Trigonal TaNb6P7 from first principles

TaNb6P7 was built from TaNb6N7 (R-3m; itself made from NbN by substitution) by replacing N by P.

We optimised the atoms and lattice with plane-wave PBE, keeping the symmetry. For comparison we relaxed it with the machine-learned potential PET-MAD-S 1.6.

Computing times, on virtual CPUs of a shared Intel Xeon (Granite Rapids) server
Method | k-points | One run
PBE | 10×10×10 | 3.5 min on 2 CPUs
r2SCAN+SOC | 10×10×10 | 8.7 min on 6 CPUs
PET-MAD-S 1.6 | n/a | under 1 s on 1 CPU
One run is the wall time to compute the 14-atom cell from scratch, at fixed geometry with those k-points, plus any analysis of its bands, orbitals and charges, which differs between methods.

A machine-learned potential finds that this structure, once disturbed, distorts and gains at least 186 meV per atom. The density of states is a broadened average over interpolated bands, and can be 20% or more from the value at the Fermi level itself. The formation energy's elemental references include orthorhombic P.

Property | PBE | PET-MAD-S 1.6
Formation energy (eV/atom) | −0.620 | −0.663
Volume per atom (Å³) | 16.29 | 16.46
Bulk modulus (GPa) | n/a | 144
Density of states within 0.4 eV of E_F (states/eV per atom) | 0.71 | n/a

It has no band gap in PBE, and the states at the Fermi level are mainly Nb d.

At 0 K, PET-MAD-S 1.6 finds it unstable, with imaginary vibration in a supercell of 56 atoms (down to 146i cm⁻¹).

data_TaNb6P7
_symmetry_space_group_name_H-M 'R-3m'
_symmetry_Int_Tables_number 166
_cell_length_a 3.587
_cell_length_b 3.587
_cell_length_c 61.426
_cell_angle_alpha 90
_cell_angle_beta 90
_cell_angle_gamma 120
loop_
_atom_site_label
_atom_site_fract_x
_atom_site_fract_y
_atom_site_fract_z
P1 0 0 0.1431
P2 0 0 0.4286
P3 0 0 0.2857
P4 0 0 0
Nb1 0 0 0.2144
Nb2 0 0 0.0714
Nb3 0 0 0.357
Ta1 0 0 0.5